Monoclinic MgHg3ZnTe5 from first principles

MgHg3ZnTe5 was built from MgCd3ZnTe5 (Cm; itself made from CdTe by substitution) by replacing Cd by Hg.

How was it computed?
Structure relaxed by PBEsol in the program Quantum ESPRESSO. Also run on that structure: the hybrid HSE06@PBE (GPAW) and r2SCAN (VASP). Relaxed separately: the machine-learned potential SevenNet-l3i5.

Computing times, on virtual CPUs of a shared server
Method | k-points | One run
PBEsol (Quantum ESPRESSO) | 6×6×6 | 3.8 min on 16 CPUs
r2SCAN (VASP) | 6×6×6 | not given
HSE06@PBE (GPAW) | 3×3×3 | not given
SevenNet-l3i5 | n/a | under 1 s on 1 CPU
One run is the wall time to compute the 10-atom cell from scratch, at fixed geometry with those k-points, plus any analysis of its bands, orbitals and charges, which differs between methods.

Spin-orbit coupling is left out of the properties listed below, though the crystal holds Hg and Te.

Where are the atoms?
Monoclinic, Cm (No. 8), with a = 14.992 Å, b = 4.542 Å, c = 11.113 Å, β = 119.3°
Mg 2a (0.3982, 0, 0.5916)
Zn 2a (0.8018, 0, 0.2009)
Hg 2a (0.0035, 0, 0.0027), 2a (0.5964, 0, 0.3979), 2a (0.2014, 0, 0.8080)
Te 2a (0.9946, 0, 0.7427), 2a (0.6111, 0, 0.1536), 2a (0.2002, 0, 0.5535), 2a (0.8033, 0, 0.9651), 2a (0.3895, 0, 0.3341)

Mg has 4 Te at 2.77 to 2.80 Å; Zn has 4 Te at 2.63 to 2.68 Å; Hg has 4 Te at 2.81 to 2.83 Å.

What does the calculation predict?
Band gap (eV): PBEsol gives 0.06, HSE06@PBE gives 0.89, r2SCAN gives 0.52
Formation energy (eV/atom): PBEsol gives −0.303, SevenNet-l3i5 gives −0.367
Volume per atom (Å³): PBEsol gives 32.98, SevenNet-l3i5 gives 34.92
Bulk modulus (GPa): SevenNet-l3i5 gives 36

The PBEsol gap is so narrow that the bands may be crossed or inverted.

What is known of its stability?
At 0 K, SevenNet-l3i5 finds no imaginary vibration in a supercell of 40 atoms.